Relaxed structures: LaZnAs2

Films of LaZnAs2 with (100) faces were cut to different thicknesses. Each has the bulk's composition, and bare surfaces. Indices refer to the conventional cell of the ordered crystal (P4/nmm). The in-plane lattice was held at the bulk's, and all atoms relaxed.

LaZnAs2 (P4/nmm), relaxed in PBEsol:
{"group": "P4/nmm", "origin": 2, "cell": {"a": 4.068, "c": 10.225}, "sites": [["As", "2b", 0.25, 0.75, 0.5], ["As", "2c", 0.25, 0.25, 0.1553], ["La", "2c", 0.25, 0.25, 0.7222], ["Zn", "2a", 0.25, 0.75, 0]]}

The (100) surface of LaZnAs2 (P4/nmm), 4.1 Å film, relaxed in r2SCAN:
8
Lattice="4.1625 0 0 0 10.3003 0 0 0 15.034" pbc="T T F"
As 0 0.817 6.101
Zn 2.081 9.843 6.37
As 2.081 5.388 6.791
La 2.081 2.558 7.495
La 0 7.742 7.539
As 0 4.912 8.243
Zn 0 0.457 8.664
As 2.081 9.483 8.933

The (100) surface of LaZnAs2 (P4/nmm), 4.1 Å film, relaxed in PBEsol:
8
Lattice="4.0678 0 0 0 10.2248 0 0 0 15.034" pbc="T T F"
As 0 0.794 6.069
Zn 2.034 9.733 6.402
As 2.034 5.371 6.786
La 2.034 2.533 7.447
La 0 7.691 7.587
As 0 4.854 8.248
Zn 0 0.492 8.632
As 2.034 9.43 8.965

The (100) surface of LaZnAs2 (P4/nmm), 6.1 Å film, relaxed in r2SCAN:
12
Lattice="4.1625 0 0 0 10.3003 0 0 0 17.0681" pbc="T T F"
As 0 1.213 6.349
La 0 7.576 6.541
Zn 2.081 10.266 6.547
As 2.081 5.329 6.621
Zn 0 0.119 8.534
La 2.081 2.931 8.534
As 0 5.29 8.534
As 2.081 8.583 8.534
As 2.081 5.329 10.447
La 0 7.576 10.527
Zn 2.081 10.266 10.521
As 0 1.213 10.719

The (100) surface of LaZnAs2 (P4/nmm), 6.1 Å film, relaxed in PBEsol:
12
Lattice="4.0678 0 0 0 10.2248 0 0 0 17.0681" pbc="T T F"
As 0 1.248 6.384
La 0 7.564 6.54
Zn 2.034 10.168 6.583
As 2.034 5.303 6.663
Zn 0 0.072 8.534
La 2.034 2.861 8.534
As 0 5.266 8.534
As 2.034 8.443 8.534
As 2.034 5.303 10.405
La 0 7.564 10.528
Zn 2.034 10.168 10.485
As 0 1.248 10.684

The (100) surface of LaZnAs2 (P4/nmm), 8.1 Å film, relaxed in r2SCAN:
16
Lattice="4.1625 0 0 0 10.3003 0 0 0 19.1021" pbc="T T F"
Zn 2.081 10.14 5.968
As 0 1.096 6.473
La 0 7.882 6.579
As 2.081 5.361 6.697
La 2.081 2.805 8.229
As 0 5.338 8.24
Zn 0 10.245 8.618
As 2.081 8.573 8.745
As 0 1.727 10.358
Zn 2.081 0.056 10.484
As 2.081 4.962 10.862
La 0 7.496 10.873
As 0 4.939 12.405
La 2.081 2.418 12.523
As 2.081 9.205 12.629
Zn 0 0.161 13.134

The (100) surface of LaZnAs2 (P4/nmm), 8.1 Å film, relaxed in PBEsol:
16
Lattice="4.0678 0 0 0 10.2248 0 0 0 19.1021" pbc="T T F"
Zn 2.034 10.018 6.071
As 0 1.098 6.486
La 0 7.779 6.636
As 2.034 5.328 6.787
La 2.034 2.748 8.245
As 0 5.28 8.371
Zn 0 10.163 8.627
As 2.034 8.469 8.747
As 0 1.756 10.355
Zn 2.034 0.062 10.475
As 2.034 4.945 10.731
La 0 7.477 10.857
As 0 4.897 12.315
La 2.034 2.446 12.466
As 2.034 9.127 12.616
Zn 0 0.207 13.032
